Relaxed structures: LiO

A uniaxial stress strained LiO along [11-20]. Positive strain is tensile. The atoms and the rest of the lattice relaxed, so that the only stress is the imposed one.

LiO (P63/mmc), relaxed in PBEsol (SIESTA):
{"group": "P6_3/mmc", "cell": {"a": 3.158, "c": 7.566}, "sites": [["Li", "2a", 0, 0, 0], ["Li", "2c", "1/3", "2/3", 0.25], ["O", "4f", "1/3", "2/3", 0.6481]]}

LiO (P63/mmc), -0.8% uniaxial strain along [11-20], relaxed in PBE (VASP):
{"group": "Cmcm", "cell": {"a": 3.133, "b": 5.487, "c": 7.682}, "sites": [["Li", "4a", 0, 0, 0], ["Li", "4c", 0, 0.3328, 0.25], ["O", "8f", 0, 0.3348, 0.6492]]}

LiO (P63/mmc), -0.8% uniaxial strain along [11-20], relaxed in PBEsol (SIESTA):
{"group": "Cmcm", "cell": {"a": 3.133, "b": 5.485, "c": 7.57}, "sites": [["Li", "4a", 0, 0, 0], ["Li", "4c", 0, 0.3332, 0.25], ["O", "8f", 0, 0.3346, 0.6481]]}

LiO (P63/mmc), +0.8% uniaxial strain along [11-20], relaxed in PBE (VASP):
{"group": "Cmcm", "cell": {"a": 3.184, "b": 5.456, "c": 7.677}, "sites": [["Li", "4a", 0, 0, 0], ["Li", "4c", 0, 0.3339, 0.75], ["O", "8f", 0, 0.3319, 0.1491]]}

LiO (P63/mmc), +0.8% uniaxial strain along [11-20], relaxed in PBEsol (SIESTA):
{"group": "Cmcm", "cell": {"a": 3.184, "b": 5.456, "c": 7.564}, "sites": [["Li", "4a", 0, 0, 0], ["Li", "4c", 0, 0.3335, 0.75], ["O", "8f", 0, 0.3321, 0.1481]]}

LiO (P63/mmc), +1.6% uniaxial strain along [11-20], relaxed in PBE (VASP):
{"group": "Cmcm", "cell": {"a": 3.209, "b": 5.441, "c": 7.675}, "sites": [["Li", "4a", 0, 0, 0], ["Li", "4c", 0, 0.3345, 0.75], ["O", "8f", 0, 0.3304, 0.1491]]}

LiO (P63/mmc), +1.6% uniaxial strain along [11-20], relaxed in PBEsol (SIESTA):
{"group": "Cmcm", "cell": {"a": 3.209, "b": 5.442, "c": 7.562}, "sites": [["Li", "4a", 0, 0, 0], ["Li", "4c", 0, 0.3336, 0.75], ["O", "8f", 0, 0.3311, 0.148]]}

LiO (P63/mmc), +1.6% uniaxial strain along [11-20], other dimensions held, relaxed in PBE (VASP):
{"group": "Cmcm", "cell": {"a": 3.209, "b": 5.471, "c": 7.679}, "sites": [["Li", "4a", 0, 0, 0], ["Li", "4c", 0, 0.3342, 0.75], ["O", "8f", 0, 0.3311, 0.1491]]}

LiO (P63/mmc), +1.6% uniaxial strain along [11-20], other dimensions held, relaxed in PBEsol (SIESTA):
{"group": "Cmcm", "cell": {"a": 3.209, "b": 5.471, "c": 7.566}, "sites": [["Li", "4a", 0, 0, 0], ["Li", "4c", 0, 0.3337, 0.75], ["O", "8f", 0, 0.3316, 0.1481]]}
